Relaxed structures: InCu3O2

In InCu3O2, every Cu atom was replaced by Li, Ag or Au. Each began in the structure of InCu3O2, and the atoms and the lattice relaxed within its symmetry.

InAu3O2 (R-3m), relaxed in PBE (VASP):
{"group": "R-3m", "cell": {"a": 6.477, "c": 10.151}, "sites": [["Au", "9e", 0, 0.5, 0], ["In", "3a", 0, 0, 0], ["O", "6c", 0, 0, 0.2502]]}
